Crystal record: HfZrPd2Ge2 (Pmn21)

HfZrPd2Ge2 was modelled from ZrPdGe (Pnma) by replacing 50% of the Zr by Hf in an ordered pattern.

r2SCAN: meta-GGA DFT (our DFT code), gave the structure
PBEsol: plane-wave DFT (our DFT code), relaxed for itself
PET-OMat-S+D3(BJ): machine-learned potential, relaxed for itself
GAM: plane-wave DFT (VASP), relaxed for itself

Computing times, on virtual CPUs of a shared AMD EPYC server
Method | k-points | One run
r2SCAN (our DFT code) | 4×6×3 | 93 s on 1 CPU
PBEsol (our DFT code) | 4×6×3 | 54 s on 1 CPU
GAM (VASP) | 4×6×3 | not given
r2SCAN+D3(BJ)+SOC (our DFT code) | 4×6×3 | 2.3 min on 2 CPUs
HSE06 (VASP) | 2×3×2 | not given
HISS+SOC (our DFT code) | 3×4×2 | 4.8 min on 8 CPUs
PET-OMat-S+D3(BJ) | n/a | under 1 s on 1 CPU
One run is the wall time to compute the 12-atom cell from scratch, at fixed geometry with those k-points, plus any analysis of its bands, orbitals and charges, which differs between methods. Semilocal runs correct the energies, forces and stresses of HISS+SOC (our DFT code) for a coarse k-mesh, and a single run's time leaves them out.

GAM is a nonseparable gradient functional of the Minnesota family, made for molecules, including those with transition metals.

data_HfZrPd2Ge2
_symmetry_space_group_name_H-M 'Pmn21'
_symmetry_Int_Tables_number 31
_cell_length_a 3.946
_cell_length_b 6.681
_cell_length_c 7.715
_cell_angle_alpha 90
_cell_angle_beta 90
_cell_angle_gamma 90
loop_
_atom_site_label
_atom_site_fract_x
_atom_site_fract_y
_atom_site_fract_z
Ge1 0 0.0014 0.1229
Ge2 0 0.4996 0.3766
Hf1 0 0.7808 0.8149
Zr1 0 0.2804 0.6844
Pd1 0 0.8917 0.439
Pd2 0 0.3894 0.0622

Property | r2SCAN | PBEsol | PET-OMat-S+D3(BJ) | GAM
Formation energy (eV/atom) | −0.909 | −0.940 | −0.921 | −0.777
Volume per atom (Å³) | 16.95 | 16.59 | 16.64 | 17.12
Bulk modulus (GPa) | 164 | 170 | 162 | 148
Shear modulus (GPa) | 83 | 85 | 78 | 93
Debye temperature from elasticity (K) | 367 | 372 | 356 | 388

It has no band gap in r2SCAN. It has none in HISS+SOC either.

At 0 K, PBEsol finds no imaginary vibration at the zone centre.